Tetragonal Mo3PtGeSi3 from first principles

Mo3PtGeSi3 was modelled from Ru3PtGeSi3 (P4mm; itself made from RuSi by substitution) by replacing Ru by Mo.

r2SCAN: meta-GGA DFT (our DFT code), gave the structure
HSE06: hybrid DFT (our DFT code), relaxed for itself
PBEsol: plane-wave DFT (our DFT code), relaxed for itself
PET-MAD-S 1.6: machine-learned potential, relaxed for itself

Computing times, on virtual CPUs of a shared Intel Xeon server
Method | k-points | One run
r2SCAN (our DFT code) | 12×12×3 | 95 s on 1 CPU
r2SCAN (VASP) | 12×12×3 | not given
PBEsol (our DFT code) | 12×12×3 | 48 s on 1 CPU
r2SCAN+SOC (our DFT code) | 12×12×3 | 5 min on 1 CPU
HSE06 (our DFT code) | 10×10×3 | 1.9 min on 4 CPUs
PET-MAD-S 1.6 | n/a | under 1 s on 1 CPU
PBEsol+DMFT (w2dynamics) | 14×14×4 | not given
One run is the wall time to compute the 8-atom cell from scratch, at fixed geometry with those k-points, plus any analysis of its bands, orbitals and charges, which differs between methods. DMFT's k-points and times are for primitive cells, which can have fewer atoms, and one run covers its bands and all the iterations of its loop.

A machine-learned potential finds that this structure, once disturbed, distorts and gains at least 120 meV per atom. HSE06 tends to make a metal's bands too wide and its moments too large, so a GGA is often nearer to measurement. The density of states is a broadened average over interpolated bands, and can be 20% or more from the value at the Fermi level itself.

The crystal is tetragonal, P4mm (No. 99), with a = 3.098 Å, c = 11.829 Å. Its sites are Si 1b (1/2, 1/2, 0.1153), 1b (1/2, 1/2, 0.3788), 1b (1/2, 1/2, 0.8800); Ge 1b (1/2, 1/2, 0.6251); Mo 1a (0, 0, 0.0019), 1a (0, 0, 0.4924), 1a (0, 0, 0.7583); Pt 1a (0, 0, 0.2482).

Property | r2SCAN | HSE06 | PBEsol | PET-MAD-S 1.6
Formation energy (eV/atom) | −0.081 | −0.117 | −0.222 | −0.154
Volume per atom (Å³) | 14.19 | 14.06 | 14.03 | 14.09
Bulk modulus (GPa) | n/a | n/a | n/a | 202
Density of states at E_F (states/eV per atom) | 0.68 | 0.49 | 0.71 | n/a

It has no band gap in r2SCAN, and the states at the Fermi level are mainly Mo d. It has none in HSE06 either. Dynamical mean-field theory (PBEsol+DMFT in w2dynamics; U = 3.2 eV and J = 0.53 eV on Mo d) describes the paramagnet at 600 K. Such results depend on U and J. The paramagnet is a Fermi liquid. It has a mass enhancement of 1.1 and no large unscreened d moment.

At 0 K, PET-MAD-S 1.6 finds it unstable, with imaginary vibration in a supercell of 32 atoms (down to 66i cm⁻¹).